Relaxed structures: V3Cr

In V3Cr, one V atom in 24 (14-fold site) was replaced by Ti or Nb. All runs used one cell of 32 atoms, in which the atoms and the lattice relaxed.

Ti substituting for V (14-fold site) in V3Cr (P4/mmm), 1 in 24, relaxed in r2SCAN:
{"group": "I4mm", "cell": {"a": 8.298, "c": 11.912}, "sites": [["Cr", "8d", 0, 0.2489, 0.7495], ["Cr", "8d", 0, 0.2544, 0.2523], ["Ti", "2a", 0, 0, 0.1311], ["V", "2a", 0, 0, 0.3701], ["V", "2a", 0, 0, 0.6299], ["V", "2a", 0, 0, 0.87], ["V", "4b", 0, 0.5, 0.1298], ["V", "4b", 0, 0.5, 0.3691], ["V", "8c", 0.2496, 0.2496, 0.6302], ["V", "8c", 0.2499, 0.2499, 0.3699], ["V", "8d", 0, 0.2491, 0.5003], ["V", "8d", 0, 0.2544, 0.998]]}

Ti substituting for V (14-fold site) in V3Cr (P4/mmm), 1 in 24, relaxed in PBEsol:
{"group": "I4mm", "cell": {"a": 8.244, "c": 11.794}, "sites": [["Cr", "8d", 0, 0.2489, 0.7495], ["Cr", "8d", 0, 0.2541, 0.2522], ["Ti", "2a", 0, 0, 0.1304], ["V", "2a", 0, 0, 0.3712], ["V", "2a", 0, 0, 0.629], ["V", "2a", 0, 0, 0.8704], ["V", "4b", 0, 0.5, 0.129], ["V", "4b", 0, 0.5, 0.3701], ["V", "8c", 0.2496, 0.2496, 0.6294], ["V", "8c", 0.2499, 0.2499, 0.3707], ["V", "8d", 0, 0.2494, 0.5004], ["V", "8d", 0, 0.2537, 0.9981]]}

Ti substituting for V (14-fold site) in V3Cr (P4/mmm), 1 in 24, relaxed in HSE06:
{"group": "I4mm", "cell": {"a": 8.178, "c": 12.095}, "sites": [["Cr", "8d", 0, 0.2483, 0.7497], ["Cr", "8d", 0, 0.255, 0.2523], ["Ti", "2a", 0, 0, 0.1329], ["V", "2a", 0, 0, 0.3659], ["V", "2a", 0, 0, 0.6339], ["V", "2a", 0, 0, 0.8702], ["V", "4b", 0, 0.5, 0.1323], ["V", "4b", 0, 0.5, 0.3651], ["V", "8c", 0.2489, 0.2489, 0.6328], ["V", "8c", 0.25, 0.25, 0.8673], ["V", "8d", 0, 0.2467, 0.5], ["V", "8d", 0, 0.2576, 0.9983]]}

Ti substituting for V (14-fold site) in V3Cr (P4/mmm), 1 in 24, relaxed in HISS:
{"group": "I4mm", "cell": {"a": 8.154, "c": 12.126}, "sites": [["Cr", "8d", 0, 0.2468, 0.7522], ["Cr", "8d", 0, 0.2525, 0.2501], ["Ti", "2a", 0, 0, 0.1257], ["V", "2a", 0, 0, 0.3568], ["V", "2a", 0, 0, 0.6431], ["V", "2a", 0, 0, 0.8714], ["V", "4b", 0, 0.5, 0.1372], ["V", "4b", 0, 0.5, 0.3614], ["V", "8c", 0.2475, 0.2475, 0.3674], ["V", "8c", 0.2475, 0.2475, 0.6329], ["V", "8d", 0, 0.2402, 0.5001], ["V", "8d", 0, 0.2775, 0.9989]]}

Nb substituting for V (14-fold site) in V3Cr (P4/mmm), 1 in 24, relaxed in r2SCAN:
{"group": "I4mm", "cell": {"a": 8.309, "c": 11.93}, "sites": [["Cr", "8d", 0, 0.2493, 0.7497], ["Cr", "8d", 0, 0.2537, 0.2521], ["Nb", "2a", 0, 0, 0.1276], ["V", "2a", 0, 0, 0.373], ["V", "2a", 0, 0, 0.6302], ["V", "2a", 0, 0, 0.8681], ["V", "4b", 0, 0.5, 0.1304], ["V", "4b", 0, 0.5, 0.3698], ["V", "8c", 0.2466, 0.2466, 0.6303], ["V", "8c", 0.2497, 0.2497, 0.3698], ["V", "8d", 0, 0.2485, 0.5005], ["V", "8d", 0, 0.2561, 0.9977]]}

Nb substituting for V (14-fold site) in V3Cr (P4/mmm), 1 in 24, relaxed in PBEsol:
{"group": "I4mm", "cell": {"a": 8.256, "c": 11.809}, "sites": [["Cr", "8d", 0, 0.2494, 0.7498], ["Cr", "8d", 0, 0.2538, 0.252], ["Nb", "2a", 0, 0, 0.1271], ["V", "2a", 0, 0, 0.3738], ["V", "2a", 0, 0, 0.6296], ["V", "2a", 0, 0, 0.8688], ["V", "4b", 0, 0.5, 0.1296], ["V", "4b", 0, 0.5, 0.3706], ["V", "8c", 0.2468, 0.2468, 0.6295], ["V", "8c", 0.2499, 0.2499, 0.3707], ["V", "8d", 0, 0.2487, 0.5005], ["V", "8d", 0, 0.2553, 0.9977]]}

Nb substituting for V (14-fold site) in V3Cr (P4/mmm), 1 in 24, relaxed in HSE06:
{"group": "I4mm", "cell": {"a": 8.232, "c": 11.995}, "sites": [["Cr", "8d", 0, 0.2479, 0.7512], ["Cr", "8d", 0, 0.253, 0.2507], ["Nb", "2a", 0, 0, 0.1243], ["V", "2a", 0, 0, 0.3663], ["V", "2a", 0, 0, 0.635], ["V", "2a", 0, 0, 0.8688], ["V", "4b", 0, 0.5, 0.1343], ["V", "4b", 0, 0.5, 0.367], ["V", "8c", 0.245, 0.245, 0.6322], ["V", "8c", 0.2483, 0.2483, 0.3684], ["V", "8d", 0, 0.2443, 0.5001], ["V", "8d", 0, 0.2708, 0.9982]]}

Nb substituting for V (14-fold site) in V3Cr (P4/mmm), 1 in 24, relaxed in HISS:
{"group": "I4mm", "cell": {"a": 8.189, "c": 12.069}, "sites": [["Cr", "8d", 0, 0.247, 0.7523], ["Cr", "8d", 0, 0.252, 0.2497], ["Nb", "2a", 0, 0, 0.1209], ["V", "2a", 0, 0, 0.3593], ["V", "2a", 0, 0, 0.6415], ["V", "2a", 0, 0, 0.8693], ["V", "4b", 0, 0.5, 0.1383], ["V", "4b", 0, 0.5, 0.3638], ["V", "8c", 0.2444, 0.2444, 0.6333], ["V", "8c", 0.2476, 0.2476, 0.3679], ["V", "8d", 0, 0.2407, 0.5], ["V", "8d", 0, 0.28, 0.9981]]}
